Relaxed structures: MgCdNF

Biaxial strain was applied to MgCdNF in the (0001) plane. Positive strain is tensile. Indices refer to the conventional cell of the ordered crystal (P3m1). The atoms and the rest of the lattice relaxed, so that the only stress is the imposed one.

MgCdNF (P3m1), -1.5% biaxial strain in the (0001) plane, relaxed in PBEsol (VASP):
{"group": "P3m1", "cell": {"a": 3.457, "c": 5.82}, "sites": [["Cd", "1a", 0, 0, 0.0501], ["F", "1b", "1/3", "2/3", 0.8285], ["Mg", "1b", "1/3", "2/3", 0.4788], ["N", "1a", 0, 0, 0.4033]]}

MgCdNF (P3m1), +1.5% biaxial strain in the (0001) plane, relaxed in PBEsol (VASP):
{"group": "P3m1", "cell": {"a": 3.562, "c": 5.641}, "sites": [["Cd", "1a", 0, 0, 0.043], ["F", "1b", "1/3", "2/3", 0.8334], ["Mg", "1b", "1/3", "2/3", 0.4748], ["N", "1a", 0, 0, 0.4094]]}

MgCdNF (P3m1), +3% biaxial strain in the (0001) plane, relaxed in PBEsol (VASP):
{"group": "P3m1", "cell": {"a": 3.615, "c": 5.531}, "sites": [["Cd", "1a", 0, 0, 0.0379], ["F", "1b", "1/3", "2/3", 0.8369], ["Mg", "1b", "1/3", "2/3", 0.473], ["N", "1a", 0, 0, 0.4128]]}

MgCdNF (P3m1), +3% biaxial strain in the (0001) plane, other dimensions held, relaxed in PBEsol (VASP):
{"group": "P3m1", "cell": {"a": 3.615, "c": 5.735}, "sites": [["Cd", "1a", 0, 0, 0.0452], ["F", "1b", "1/3", "2/3", 0.8332], ["Mg", "1b", "1/3", "2/3", 0.4751], ["N", "1a", 0, 0, 0.4072]]}
